Relaxed structures: Nb4GaC2P

In Nb4GaC2P at 3 GPa, every P atom was replaced by As or Sb. Each began in the structure of Nb4GaC2P, and the atoms and the lattice relaxed at 3 GPa within its symmetry.

Nb4GaC2P (P-6m2), at 3 GPa, relaxed in TM (VASP):
{"group": "P-6m2", "cell": {"a": 3.188, "c": 12.424}, "sites": [["C", "2h", "1/3", "2/3", 0.2609], ["Ga", "1e", "2/3", "1/3", 0], ["Nb", "2g", 0, 0, 0.1691], ["Nb", "2i", "2/3", "1/3", 0.3595], ["P", "1b", 0, 0, 0.5]]}

Nb4GaC2As (P-6m2), at 3 GPa, relaxed in r2SCAN (VASP):
{"group": "P-6m2", "cell": {"a": 3.238, "c": 12.526}, "sites": [["As", "1b", 0, 0, 0.5], ["C", "2h", "1/3", "2/3", 0.2562], ["Ga", "1e", "2/3", "1/3", 0], ["Nb", "2g", 0, 0, 0.1658], ["Nb", "2i", "2/3", "1/3", 0.3513]]}

Nb4GaC2As (P-6m2), at 3 GPa, relaxed in PBEsol (VASP):
{"group": "P-6m2", "cell": {"a": 3.199, "c": 12.556}, "sites": [["As", "1b", 0, 0, 0.5], ["C", "2h", "1/3", "2/3", 0.2561], ["Ga", "1e", "2/3", "1/3", 0], ["Nb", "2g", 0, 0, 0.1656], ["Nb", "2i", "2/3", "1/3", 0.351]]}

Nb4GaC2As (P-6m2), at 3 GPa, relaxed in TM (VASP):
{"group": "P-6m2", "cell": {"a": 3.201, "c": 12.618}, "sites": [["As", "1b", 0, 0, 0.5], ["C", "2h", "1/3", "2/3", 0.2563], ["Ga", "1e", "2/3", "1/3", 0], ["Nb", "2g", 0, 0, 0.1656], ["Nb", "2i", "2/3", "1/3", 0.3513]]}

Nb4GaC2Sb (P-6m2), at 3 GPa, relaxed in r2SCAN (VASP):
{"group": "P-6m2", "cell": {"a": 3.239, "c": 13.146}, "sites": [["C", "2h", "1/3", "2/3", 0.2455], ["Ga", "1e", "2/3", "1/3", 0], ["Nb", "2g", 0, 0, 0.158], ["Nb", "2i", "2/3", "1/3", 0.3339], ["Sb", "1b", 0, 0, 0.5]]}

Nb4GaC2Sb (P-6m2), at 3 GPa, relaxed in PBEsol (VASP):
{"group": "P-6m2", "cell": {"a": 3.205, "c": 13.14}, "sites": [["C", "2h", "1/3", "2/3", 0.2454], ["Ga", "1e", "2/3", "1/3", 0], ["Nb", "2g", 0, 0, 0.158], ["Nb", "2i", "2/3", "1/3", 0.3338], ["Sb", "1b", 0, 0, 0.5]]}

Nb4GaC2Sb (P-6m2), at 3 GPa, relaxed in TM (VASP):
{"group": "P-6m2", "cell": {"a": 3.204, "c": 13.213}, "sites": [["C", "2h", "1/3", "2/3", 0.2457], ["Ga", "1e", "2/3", "1/3", 0], ["Nb", "2g", 0, 0, 0.1581], ["Nb", "2i", "2/3", "1/3", 0.3344], ["Sb", "1b", 0, 0, 0.5]]}
